Computed properties of ZnTiCS (R3m)

The starting structure is that of InAs (F-43m), with In replaced by equal parts of Zn and Ti and As replaced by equal parts of C and S in one ordered arrangement.

The DFT code relaxed the cell in PBE, with the DFT code's soft PAW datasets, plane waves to 420 eV, Gaussian smearing of 0.1 eV. That geometry also served for the hybrid HSE06+D3(BJ)-ATM+SOC. A copy was also relaxed with the machine-learned potential SevenNet-l3i5 and r2SCAN.

Computing times, on virtual CPUs of a shared Intel Xeon (Granite Rapids) server
Method | k-points | One run
PBE | 11×11×11 | 74 s on 1 CPU
r2SCAN | 11×11×11 | 84 s on 1 CPU
HSE06+D3(BJ)-ATM+SOC | 6×6×6 | 3.5 min on 4 CPUs
SevenNet-l3i5 | n/a | under 1 s on 1 CPU
One run is the wall time to compute the 4-atom cell from scratch, at fixed geometry with those k-points, plus any analysis of its bands, orbitals and charges, which differs between methods.

A machine-learned potential finds that this structure, once disturbed, distorts and gains at least 436 meV per atom. The formation energy's elemental references include diamond-cubic C and the S8 molecule.

The crystal is trigonal (R3m). Its primitive cell in POSCAR format:
ZnTiCS
1.0
-3.631 0 0
1.8155 -3.1445 0
1.8155 1.0482 5.8983
C S Ti Zn
1 1 1 1
Direct
0.9997 0.9998 0.9995
0.0015 0.5007 0.5022
0.2057 0.1029 0.3086
0.2931 0.6466 0.9397

Ti has 1 C at 1.82 and 3 S at 2.39 Å; Zn has 3 C at 2.13 Å.

At 0 K, PBE finds no imaginary vibration at the zone centre.

Band gap (eV): PBE gives 0.54, HSE06+D3(BJ)-ATM+SOC gives 1.15, r2SCAN gives 0.67
Formation energy (eV/atom): PBE gives −0.154, SevenNet-l3i5 gives −0.098, r2SCAN gives −0.291
Volume per atom (Å³): PBE gives 16.84, SevenNet-l3i5 gives 17.53, r2SCAN gives 16.53
Bulk modulus (GPa): PBE gives 62, SevenNet-l3i5 gives 54
Harmonic-mean hole mass (m_e): r2SCAN gives 0.96
Shear modulus (GPa): PBE gives 28, SevenNet-l3i5 gives 16

In PBE the gap is indirect; the valence edge is mainly Ti d and C p; the conduction edge is mainly Ti d.